Relaxed structures: Si3Ge5

In Si3Ge5, one Si atom in 12 was replaced by Al or As. All runs used one cell of 32 atoms, in which the atoms and the lattice relaxed.

Al substituting for Si in Si3Ge5 (P-43m), 1 in 12, relaxed in PBE (GPAW):
{"group": "I-42m", "cell": {"a": 11.315, "c": 11.337}, "sites": [["Al", "2a", 0, 0, 0], ["Ge", "8i", 0.1228, 0.1228, 0.6269], ["Ge", "8i", 0.125, 0.125, 0.1293], ["Ge", "8i", 0.2497, 0.2497, 0.5016], ["Ge", "16j", 0.1224, 0.3758, 0.8744], ["Si", "2b", 0, 0, 0.5], ["Si", "4c", 0, 0.5, 0], ["Si", "16j", 0.0017, 0.2508, 0.2511]]}

As substituting for Si in Si3Ge5 (P-43m), 1 in 12, relaxed in PBE (GPAW):
{"group": "I-42m", "cell": {"a": 11.341, "c": 11.354}, "sites": [["As", "2a", 0, 0, 0], ["Ge", "8i", 0.1231, 0.1231, 0.6262], ["Ge", "8i", 0.1282, 0.1282, 0.1314], ["Ge", "8i", 0.2491, 0.2491, 0.4985], ["Ge", "16j", 0.1229, 0.377, 0.3736], ["Si", "2b", 0, 0, 0.5], ["Si", "4c", 0, 0.5, 0], ["Si", "16j", 0.0013, 0.2509, 0.749]]}
